Crystal record: K4H3I (Pm-3m)

This crystal was built from KI (Fm-3m) by replacing 75% of the I by H in an ordered pattern.

How was it computed?
Structure relaxed by PBEsol in the program VASP. Also run on that structure: the hybrid HSE06 (PySCF). Relaxed separately: the machine-learned potential PET-OMAD-S and LDA (Quantum ESPRESSO).

Computing times, on virtual CPUs of a shared Intel Xeon server
Method | k-points | One run
PBEsol (VASP) | 4×4×4 | not given
LDA (Quantum ESPRESSO) | 4×4×4 | 3.6 min on 1 CPU
HSE06 (PySCF) | 2×2×2 | not given
PET-OMAD-S | n/a | under 1 s on 1 CPU
One run is the wall time to compute the 8-atom cell from scratch, at fixed geometry with those k-points, plus any analysis of its bands, orbitals and charges, which differs between methods.

A machine-learned potential finds that this structure, once disturbed, distorts and gains at least 78 meV per atom. Spin-orbit coupling is left out of the properties listed below, though the crystal holds I. The formation energy's elemental references include the I2 molecule.

What does the calculation predict?
Band gap (eV): PBEsol gives 2.95, HSE06 gives 4.02, LDA gives 2.85
Formation energy (eV/atom): PBEsol gives −0.433, PET-OMAD-S gives −0.441, LDA gives −0.532
Volume per atom (Å³): PBEsol gives 31.80, PET-OMAD-S gives 31.76, LDA gives 29.66
Bulk modulus (GPa): PBEsol gives 13, PET-OMAD-S gives 15, LDA gives 16
Harmonic-mean electron mass (m_e): PBEsol gives 0.552, LDA gives 0.524
Harmonic-mean hole mass (m_e): PBEsol gives 3.94, LDA gives 4.05
Mean electronic permittivity: PBEsol gives 2.85, LDA gives 2.96

In PBEsol the gap is indirect; the valence edge is mainly H s; the conduction edge is mainly K s and K d.

What is known of its stability?
At 0 K, PBEsol finds it unstable, with imaginary vibration at the zone centre (down to 53i cm⁻¹).

Where are the atoms?
The crystal is cubic (Pm-3m). Its primitive cell in POSCAR format:
K4H3I
1.0
6.3365 0 0
0 -6.3365 0
0 0 -6.3365
K H I
4 3 1
Direct
0 0 0
0 0.5 0.5
0.5 0 0.5
0.5 0.5 0
0.5 0.5 0.5
0.5 0 0
0 0.5 0
0 0 0.5